Crystal record: MgCuAl (P-62m)

The starting structure is a calculated one from the Alexandria database (agm002344426).

How was it computed?
The geometry is from r2SCAN (our DFT code, 500 eV cutoff) under symmetry constraints. Values from the hybrid HSE06 (our DFT code) and PBEsol (our DFT code) follow a separate relaxation.

Computing times, on virtual CPUs of a shared Intel Xeon server
Method | k-points | One run
r2SCAN (our DFT code) | 6×6×8 | 74 s on 1 CPU
PBEsol (our DFT code) | 6×6×8 | 64 s on 1 CPU
MS1 (VASP) | 6×6×8 | not given
r2SCAN+SOC (our DFT code) | 6×6×8 | 1.9 min on 2 CPUs
HSEsol+SOC (our DFT code) | 6×6×8 | 9.8 min on 16 CPUs
HSE06 (our DFT code) | 6×6×8 | 2.1 min on 6 CPUs
One run is the wall time to compute the 9-atom cell from scratch, at fixed geometry with those k-points, plus any analysis of its bands, orbitals and charges, which differs between methods.

The resistivity is only the part that phonons cause in a perfect, ordered crystal, by the Boltzmann equation with harmonic phonons and no thermal expansion. In tests, half of 74 compounds measured 1.1 to 2 times r2SCAN's value, or 1.2 to 2.1 times PBEsol's, in part from their defects. A quarter measured more, carbides often several times as much, and a few about a third less than was computed. The mean over directions is the inverse of the mean conductivity, and is near a polycrystal's value. HSE06 tends to make a metal's bands too wide and its moments too large, so a GGA is often nearer to measurement.

Where are the atoms?
{"space_group": "P-62m (No. 189)", "abc_angstrom": [6.493, 6.493, 3.975], "angles": [90, 90, 120], "sites": [["Mg", "3f", 0, 0.5831, 0], ["Al", "3g", 0, 0.2428, 0.5], ["Cu", "1a", 0, 0, 0], ["Cu", "2d", 0.3333, 0.6667, 0.5]]}

What does the calculation predict?
Property | Method and value
Formation energy (eV/atom) | r2SCAN gives −0.135, HSE06 gives −0.132, PBEsol gives −0.132
Volume per atom (Å³) | r2SCAN gives 16.12, HSE06 gives 16.55, PBEsol gives 16.05
Resistivity from phonons at 300 K (mean over directions), in μΩ cm | r2SCAN gives 9.5, PBEsol gives 9.0
Bulk modulus (GPa) | HSE06 gives 75, PBEsol gives 82

It has no band gap in r2SCAN. It has none in HSEsol+SOC or HSE06 either.

What is known of its stability?
At 0 K, r2SCAN finds no imaginary vibration in a supercell of 108 atoms.